Relaxed structures: Mg14CrGa

One point defect at a time was put into Mg14CrGa: Mg vacancy (next to 2 Ga and 10 Mg); Cr-on-Mg antisite (next to 1 Cr, 1 Ga and 10 Mg). The perfect cell has 32 atoms. Its lattice was held, and the atoms relaxed.

Mg14CrGa (P-6m2), spin-polarized, relaxed in r2SCAN:
{"group": "P-6m2", "cell": {"a": 6.286, "c": 10.029}, "sites": [["Cr", "1a", 0, 0, 0], ["Ga", "1b", 0, 0, 0.5], ["Mg", "2i", "2/3", "1/3", 0.2497], ["Mg", "3j", 0.0019, 0.501, 0], ["Mg", "3k", 0.5008, 0.0017, 0.5], ["Mg", "6n", 0.1629, 0.3258, 0.2512]]}

A neutral Mg vacancy (next to 2 Ga and 10 Mg) in Mg14CrGa (P-6m2), 32-atom cell, spin-polarized, relaxed in r2SCAN:
{"group": "Amm2", "cell": {"a": 20.058, "b": 6.286, "c": 10.887}, "sites": [["Cr", "4c", 0.2478, 0, 0.6662], ["Ga", "2a", 0, 0, 0.6722], ["Ga", "2b", 0.5, 0, 0.6657], ["Mg", "2b", 0.5, 0, 0.1646], ["Mg", "4c", 0.1247, 0, 0.5037], ["Mg", "4c", 0.1251, 0, 0.9989], ["Mg", "4c", 0.247, 0, 0.1669], ["Mg", "4c", 0.3739, 0, 0.9991], ["Mg", "4c", 0.3749, 0, 0.5025], ["Mg", "4d", 0, 0.2484, 0.9321], ["Mg", "4e", 0.5, 0.2484, 0.9159], ["Mg", "8f", 0.1177, 0.2483, 0.7462], ["Mg", "8f", 0.249, 0.2494, 0.4139], ["Mg", "8f", 0.3745, 0.2449, 0.7468]]}

A neutral Mg vacancy (next to 2 Ga and 10 Mg) in Mg14CrGa (P-6m2), 32-atom cell, spin-polarized, relaxed in PBEsol:
{"group": "Amm2", "cell": {"a": 19.976, "b": 6.263, "c": 10.847}, "sites": [["Cr", "4c", 0.252, 0, 0.6664], ["Ga", "2a", 0, 0, 0.6659], ["Ga", "2b", 0.5, 0, 0.6705], ["Mg", "2a", 0, 0, 0.1653], ["Mg", "4c", 0.1258, 0, 0.9992], ["Mg", "4c", 0.1261, 0, 0.5034], ["Mg", "4c", 0.2529, 0, 0.1668], ["Mg", "4c", 0.3745, 0, 0.5046], ["Mg", "4c", 0.3762, 0, 0.0002], ["Mg", "4d", 0, 0.2491, 0.916], ["Mg", "4e", 0.5, 0.2498, 0.9282], ["Mg", "8f", 0.1264, 0.2438, 0.7468], ["Mg", "8f", 0.2512, 0.25, 0.4143], ["Mg", "8f", 0.3808, 0.2472, 0.7462]]}

A neutral Cr-on-Mg antisite (next to 1 Cr, 1 Ga and 10 Mg) in Mg14CrGa (P-6m2), 32-atom cell, spin-polarized, relaxed in r2SCAN:
32
Lattice="6.2857 0 0 -3.1429 5.4436 0 0 0 20.0577" pbc="T T T"
Mg 4.681 0.926 0
Mg 1.538 0.976 0.069
Mg 3.067 3.624 0.069
Mg -1.495 2.73 2.521
Mg -3.132 5.437 2.51
Mg 0.031 5.373 2.521
Cr 1.58 2.717 2.604
Mg 1.581 0.906 4.976
Mg 4.746 0.889 5.011
Ga 0.055 3.597 4.955
Mg 3.149 3.621 4.976
Mg -1.514 2.733 7.478
Mg 1.556 2.731 7.493
Mg -3.123 5.432 7.5
Mg 0.02 5.388 7.478
Mg 1.592 0.904 10.016
Mg 4.718 0.905 10.007
Cr 0.011 3.623 10.02
Mg 3.156 3.613 10.016
Mg 0 0 12.529
Mg -1.536 2.742 12.547
Mg 1.539 2.74 12.542
Mg 0.001 5.403 12.547
Mg 1.55 0.91 15.049
Ga -0.012 3.636 15.046
Mg 3.13 3.647 15.049
Mg 4.711 0.909 15.055
Mg 1.506 2.76 17.549
Mg 6.267 0.011 17.584
Mg -1.57 2.757 17.552
Mg -0.03 5.425 17.552
Cr -0.058 3.662 20.044

A neutral Cr-on-Mg antisite (next to 1 Cr, 1 Ga and 10 Mg) in Mg14CrGa (P-6m2), 32-atom cell, spin-polarized, relaxed in PBEsol:
32
Lattice="6.2625 0 0 -3.1313 5.4235 0 0 0 19.976" pbc="T T T"
Mg 4.659 0.926 0.004
Cr -0.051 3.645 0.004
Mg 1.521 0.988 0.094
Mg 3.036 3.612 0.094
Mg -1.486 2.723 2.489
Mg 0.03 5.349 2.489
Mg -3.125 5.42 2.508
Cr 1.55 2.721 2.592
Mg 1.584 0.907 4.938
Ga 0.077 3.571 4.901
Mg 3.137 3.598 4.938
Mg 4.725 0.887 4.988
Mg -1.497 2.725 7.454
Mg 1.55 2.721 7.472
Mg -3.105 5.409 7.454
Mg 0.023 5.358 7.454
Mg 1.588 0.896 9.969
Mg 4.707 0.898 9.958
Cr 0.015 3.607 9.973
Mg 3.15 3.6 9.969
Mg -1.521 2.733 12.476
Mg 1.53 2.732 12.47
Mg -3.13 5.423 12.484
Mg 0.004 5.375 12.476
Mg 1.547 0.908 14.993
Mg 4.689 0.908 15
Ga -0.014 3.624 14.985
Mg 3.118 3.63 14.993
Mg 6.243 0.011 17.52
Mg -1.564 2.755 17.512
Mg 1.491 2.755 17.504
Mg -0.036 5.401 17.512
